Relaxed structures: HgSe

In HgSe, one Se atom in 12 was replaced by C, Si or Sn. All runs used one cell of 24 atoms, in which the atoms and the lattice relaxed.

HgSe (P3221), relaxed in rVV10:
{"group": "P3_221", "cell": {"a": 4.379, "c": 9.991}, "sites": [["Hg", "3a", 0, 0.6932, "1/3"], ["Se", "3b", 0, 0.5189, "5/6"]]}

C substituting for Se in HgSe (P3221), 1 in 12, relaxed in r2SCAN+D3(BJ):
24
Lattice="8.5261 0 0 -4.263 7.2391 -0.01 0 -0.0132 9.6642" pbc="T T T"
Hg -0.617 6.247 0.14
Hg 1.386 1.658 0.591
C 2.445 -0.002 1.611
Se 6.328 -0.002 1.611
Se -0.084 3.568 1.587
Se 4.179 3.667 1.625
Hg -2.877 5.577 2.62
Hg 3.646 0.988 3.072
Hg 1.448 4.726 3.235
Hg 7.768 1.227 3.304
Se 1.137 1.921 4.826
Se 5.313 1.903 4.787
Se -1.077 5.535 4.766
Se 3.265 5.515 4.811
Hg 1.454 -0.009 6.443
Hg 5.471 -0.009 6.443
Hg -0.81 3.613 6.396
Hg 3.453 3.609 6.48
Se -3.126 5.3 8.049
Se -0.998 1.707 8.064
Se 3.186 1.687 8.11
Se 1.05 5.318 8.089
Hg 5.711 2.495 9.641
Hg 3.505 5.995 9.572

C substituting for Se in HgSe (P3221), 1 in 12, relaxed in rVV10:
24
Lattice="8.6748 0 0 -4.3374 7.3816 -0.0081 0 -0.0106 9.8472" pbc="T T T"
Hg -0.638 6.365 0.141
Hg 1.381 1.672 0.595
C 2.479 -0.002 1.641
Se 6.41 -0.002 1.641
Se -0.116 3.651 1.613
Se 4.221 3.727 1.662
Hg -2.956 5.706 2.679
Hg 3.7 1.013 3.133
Hg 1.466 4.836 3.293
Hg 7.899 1.272 3.361
Se 1.179 1.98 4.913
Se 5.419 1.964 4.879
Se -1.075 5.653 4.866
Se 3.347 5.654 4.892
Hg -0.809 3.677 6.528
Hg 1.481 -0.007 6.565
Hg 5.573 -0.007 6.565
Hg 3.529 3.69 6.594
Se -0.991 1.713 8.23
Se -3.158 5.388 8.208
Se 1.082 5.404 8.242
Se 3.262 1.715 8.256
Hg 5.804 2.531 9.829
Hg 3.562 6.095 9.76

Si substituting for Se in HgSe (P3221), 1 in 12, relaxed in r2SCAN+D3(BJ):
24
Lattice="8.6794 0 0 -4.3397 7.3925 0.0467 0 0.062 9.6745" pbc="T T T"
Hg 5.882 2.61 0.031
Hg 1.408 2.254 0.13
Hg -0.602 6.211 0.141
Si 2.209 0.01 1.612
Se 6.455 0.01 1.612
Se 4.286 3.757 1.615
Se -0.054 3.656 1.657
Hg 3.737 1.202 3.131
Hg -2.932 5.16 3.142
Hg 1.542 4.803 3.24
Hg 8.019 1.104 3.266
Se -1.056 5.773 4.77
Se 1.074 1.982 4.871
Se 5.449 2.015 4.91
Se 3.302 5.576 4.864
Hg 1.31 0.041 6.45
Hg 5.589 0.041 6.45
Hg -0.826 3.792 6.382
Hg 3.514 3.683 6.564
Se 1.11 5.46 8.036
Se -1.038 1.899 8.082
Se 5.413 5.493 8.075
Se 3.284 1.702 8.176
Hg 3.679 6.371 9.68

Si substituting for Se in HgSe (P3221), 1 in 12, relaxed in rVV10:
24
Lattice="8.7994 0 0 -4.3997 7.5051 0.028 0 0.0372 9.8957" pbc="T T T"
Hg 5.942 2.613 0.019
Hg 1.443 2.364 0.08
Hg -0.643 6.321 0.123
Si 2.164 0.006 1.649
Se 6.501 0.006 1.649
Se 4.311 3.806 1.641
Se -0.089 3.712 1.686
Hg 3.757 1.197 3.204
Hg -2.957 5.154 3.247
Hg 8.107 1.141 3.344
Hg 1.543 4.905 3.307
Se -1.042 5.86 4.879
Se 1.114 2.023 4.979
Se 5.543 2.047 5.009
Se 3.36 5.693 4.963
Hg -0.803 3.825 6.539
Hg 1.351 0.025 6.597
Hg 5.717 0.025 6.597
Hg 3.596 3.73 6.684
Se 1.143 5.507 8.213
Se 5.514 5.532 8.243
Se 3.358 1.695 8.343
Se -1.04 1.861 8.26
Hg 3.708 6.413 9.879

Sn substituting for Se in HgSe (P3221), 1 in 12, relaxed in r2SCAN+D3(BJ):
24
Lattice="8.7832 0 0 -4.3916 7.4213 0.0169 0 0.0227 9.8064" pbc="T T T"
Hg 5.975 2.638 0.034
Hg -0.566 6.219 0.022
Sn 2.049 0.004 1.634
Se 6.512 0.004 1.634
Se 4.385 3.767 1.628
Se -0.006 3.662 1.658
Hg 8.085 1.073 3.317
Hg 3.825 1.21 3.264
Hg 1.583 4.79 3.251
Hg 5.868 4.876 3.332
Se -1.083 5.721 4.845
Se 3.336 5.554 4.877
Se 1.024 1.952 4.958
Se 5.575 2.009 5.029
Hg 1.24 0.015 6.538
Hg 5.72 0.015 6.538
Hg -0.836 3.77 6.49
Hg 3.556 3.682 6.602
Se 1.184 5.443 8.063
Se 5.415 5.499 8.134
Se 3.309 1.731 8.247
Se -1.056 1.898 8.215
Hg 1.476 2.576 9.76
Hg 3.694 6.378 9.775

Sn substituting for Se in HgSe (P3221), 1 in 12, relaxed in rVV10:
24
Lattice="8.8471 0 0 -4.4235 7.5251 0.0053 0 0.0072 10.034" pbc="T T T"
Hg 5.978 2.623 0.019
Sn 1.979 0.001 1.672
Se 6.499 0.001 1.672
Se -0.058 3.715 1.691
Se 4.366 3.812 1.659
Hg 1.555 4.905 3.331
Hg 8.104 1.132 3.406
Hg 3.822 1.215 3.353
Hg 5.902 4.934 3.409
Se 3.384 5.675 4.978
Se -1.055 5.81 4.954
Se 1.082 1.999 5.067
Se 5.651 2.055 5.143
Hg -0.804 3.797 6.644
Hg 1.316 0.005 6.689
Hg 5.817 0.005 6.689
Hg 3.619 3.737 6.74
Se 1.227 5.479 8.241
Se 5.506 5.536 8.317
Se 3.369 1.725 8.43
Se -1.04 1.86 8.406
Hg 1.479 2.6 9.975
Hg -0.601 6.319 10.031
Hg 3.68 6.402 9.978
